Relaxed structures: MnBiS2Br

Films of MnBiS2Br with (100) faces were cut to different thicknesses. Each has the bulk's composition, and bare surfaces. The in-plane lattice was held at the bulk's, and all atoms relaxed.

MnBiS2Br (C2/m), spin-polarized, not the ground state, relaxed in HSE06:
{"group": "C2/m", "cell": {"a": 12.798, "b": 3.937, "c": 9.592, "beta": 91.67}, "sites": [["Bi", "4i", 0.2117, 0.5, 0.8051], ["Br", "4i", 0.1338, 0.5, 0.436], ["Mn", "2a", 0, 0, 0], ["Mn", "2c", 0, 0, 0.5], ["S", "4i", 0.0735, 0, 0.7561], ["S", "4i", 0.1382, 0.5, 0.0523]]}

MnBiS2Br (C2/m), spin-polarized, not the ground state, relaxed in PBEsol:
{"group": "C2/m", "cell": {"a": 12.469, "b": 3.887, "c": 9.276, "beta": 91.63}, "sites": [["Bi", "4i", 0.2178, 0.5, 0.7983], ["Br", "4i", 0.1368, 0.5, 0.4365], ["Mn", "2a", 0, 0, 0], ["Mn", "2c", 0, 0, 0.5], ["S", "4i", 0.0697, 0, 0.7538], ["S", "4i", 0.1357, 0.5, 0.0555]]}

The (100) surface of MnBiS2Br (C2/m), 6.2 Å film, spin-polarized, not the ground state, relaxed in HSE06:
10
Lattice="3.9371 0 0 0 9.5897 0 0 0 18.4295" pbc="T T F"
Bi 0 1.759 6.774
Br 0 5.161 7.441
S 0 9.009 7.467
S 1.969 2.237 8.405
Mn 1.969 4.612 9.215
Mn 1.969 9.407 9.215
S 1.969 6.987 10.025
S 0 0.214 10.963
Br 0 4.062 10.989
Bi 0 7.464 11.655

The (100) surface of MnBiS2Br (C2/m), 6.2 Å film, spin-polarized, not the ground state, relaxed in PBEsol:
10
Lattice="3.887 0 0 0 9.2768 0 0 0 18.4295" pbc="T T F"
Bi 0 1.757 6.799
Br 0 4.988 7.474
S 0 8.68 7.589
S 1.943 2.179 8.516
Mn 1.943 4.461 9.215
Mn 1.943 9.1 9.215
S 1.943 6.744 9.913
S 0 0.243 10.84
Br 0 3.935 10.956
Bi 0 7.166 11.631

The (100) surface of MnBiS2Br (C2/m), 6.2 Å film, spin-polarized, not the ground state, relaxed in r2SCAN:
10
Lattice="3.9364 0 0 0 9.5296 0 0 0 18.4295" pbc="T T F"
Bi 0 1.752 6.771
Br 0 5.148 7.447
S 0 8.937 7.488
S 1.968 2.228 8.426
Mn 1.968 4.583 9.215
Mn 1.968 9.348 9.215
S 1.968 6.938 10.003
S 0 0.229 10.941
Br 0 4.018 10.982
Bi 0 7.414 11.659

The (100) surface of MnBiS2Br (C2/m), 12.5 Å film, spin-polarized, not the ground state, relaxed in HSE06:
20
Lattice="3.9371 0 0 0 9.5897 0 0 0 24.6607" pbc="T T F"
Bi 0 1.8 6.771
Br 0 5.162 7.33
S 0 8.989 7.367
S 1.969 2.217 8.407
Mn 1.969 9.202 8.999
Mn 1.969 4.759 9.116
S 1.969 7.028 10.16
Br 0 3.944 10.816
S 0 0.253 10.912
Bi 0 7.494 11.964
Bi 1.969 1.547 12.697
S 1.969 8.787 13.748
Br 1.969 5.097 13.844
S 0 2.013 14.501
Mn 0 4.282 15.544
Mn 0 9.428 15.662
S 0 6.824 16.254
S 1.969 0.052 17.294
Br 1.969 3.879 17.331
Bi 1.969 7.241 17.889

The (100) surface of MnBiS2Br (C2/m), 12.5 Å film, spin-polarized, not the ground state, relaxed in PBEsol:
20
Lattice="3.887 0 0 0 9.2768 0 0 0 24.6607" pbc="T T F"
Bi 0 1.763 6.877
Br 0 5.02 7.425
S 0 8.632 7.557
S 1.943 2.151 8.556
Mn 1.943 8.903 9.101
Mn 1.943 4.593 9.159
S 1.943 6.77 10.168
S 0 0.258 10.909
Br 0 3.825 10.888
Bi 0 7.17 12.051
Bi 1.943 1.576 12.61
Br 1.943 4.921 13.773
S 1.943 8.487 13.751
S 0 1.976 14.493
Mn 0 4.152 15.502
Mn 0 9.119 15.56
S 0 6.595 16.105
S 1.943 0.114 17.104
Br 1.943 3.725 17.236
Bi 1.943 6.983 17.783

The (100) surface of MnBiS2Br (C2/m), 12.5 Å film, spin-polarized, not the ground state, relaxed in r2SCAN:
20
Lattice="3.9364 0 0 0 9.5296 0 0 0 24.6607" pbc="T T F"
Bi 0 1.783 6.782
Br 0 5.149 7.346
S 0 8.909 7.41
S 1.968 2.209 8.438
Mn 1.968 9.14 9.026
Mn 1.968 4.727 9.116
S 1.968 6.969 10.15
Br 0 3.921 10.834
S 0 0.256 10.904
Bi 0 7.42 11.986
Bi 1.968 1.564 12.675
Br 1.968 5.063 13.826
S 1.968 8.728 13.756
S 0 2.015 14.511
Mn 0 4.258 15.545
Mn 0 9.374 15.635
S 0 6.775 16.222
S 1.968 0.075 17.251
Br 1.968 3.836 17.315
Bi 1.968 7.202 17.879

The (100) surface of MnBiS2Br (C2/m), 18.7 Å film, spin-polarized, not the ground state, relaxed in HSE06:
30
Lattice="3.9371 0 0 0 9.5897 0 0 0 30.8919" pbc="T T F"
Bi 0 1.791 6.674
Br 0 5.169 7.225
S 0 8.995 7.31
S 1.969 2.231 8.305
Mn 1.969 4.751 9.005
Mn 1.969 9.248 8.955
S 1.969 7.026 10.048
Br 0 3.949 10.713
S 0 0.255 10.845
Bi 0 7.474 11.826
Bi 1.969 1.569 12.707
Br 1.969 5.083 13.729
S 1.969 8.766 13.684
S 0 1.99 14.495
Mn 0 4.429 15.446
Mn 0 9.224 15.446
S 0 6.867 16.397
S 1.969 0.092 17.208
Br 1.969 3.775 17.163
Bi 1.969 7.289 18.185
Bi 0 1.384 19.066
S 0 8.603 20.047
Br 0 4.909 20.179
S 1.969 1.832 20.844
Mn 1.969 4.107 21.887
Mn 1.969 9.2 21.937
S 1.969 6.627 22.587
S 0 9.452 23.582
Br 0 3.689 23.667
Bi 0 7.067 24.218

The (100) surface of MnBiS2Br (C2/m), 18.7 Å film, spin-polarized, not the ground state, relaxed in PBEsol:
30
Lattice="3.887 0 0 0 9.2768 0 0 0 30.8919" pbc="T T F"
Bi 0 1.823 6.868
Br 0 5.083 7.422
S 0 8.695 7.576
S 1.943 2.207 8.537
Mn 1.943 4.627 9.146
Mn 1.943 8.993 9.109
S 1.943 6.822 10.129
S 0 0.309 10.945
Br 0 3.872 10.882
Bi 0 7.184 11.985
Bi 1.943 1.609 12.707
Br 1.943 4.914 13.739
S 1.943 8.476 13.771
S 0 1.952 14.59
Mn 0 4.284 15.446
Mn 0 8.923 15.446
S 0 6.617 16.302
S 1.943 0.093 17.121
Br 1.943 3.655 17.153
Bi 1.943 6.96 18.185
Bi 0 1.385 18.907
S 0 8.26 19.947
Br 0 4.697 20.01
S 1.943 1.746 20.763
Mn 1.943 3.941 21.746
Mn 1.943 8.853 21.783
S 1.943 6.361 22.355
S 0 9.15 23.316
Br 0 3.486 23.47
Bi 0 6.746 24.024

The (100) surface of MnBiS2Br (C2/m), 18.7 Å film, spin-polarized, not the ground state, relaxed in r2SCAN:
30
Lattice="3.9364 0 0 0 9.5296 0 0 0 30.8919" pbc="T T F"
Bi 0 1.773 6.701
Br 0 5.156 7.263
S 0 8.915 7.366
S 1.968 2.22 8.352
Mn 1.968 4.717 9.026
Mn 1.968 9.184 8.996
S 1.968 6.967 10.054
Br 0 3.921 10.75
S 0 0.26 10.853
Bi 0 7.403 11.865
Bi 1.968 1.583 12.701
Br 1.968 5.049 13.727
S 1.968 8.702 13.707
S 0 1.988 14.522
Mn 0 4.401 15.446
Mn 0 9.166 15.446
S 0 6.814 16.37
S 1.968 0.1 17.185
Br 1.968 3.753 17.165
Bi 1.968 7.22 18.191
Bi 0 1.4 19.027
S 0 8.542 20.039
Br 0 4.881 20.142
S 1.968 1.835 20.838
Mn 1.968 4.085 21.866
Mn 1.968 9.148 21.896
S 1.968 6.582 22.54
S 0 9.417 23.526
Br 0 3.647 23.629
Bi 0 7.03 24.191
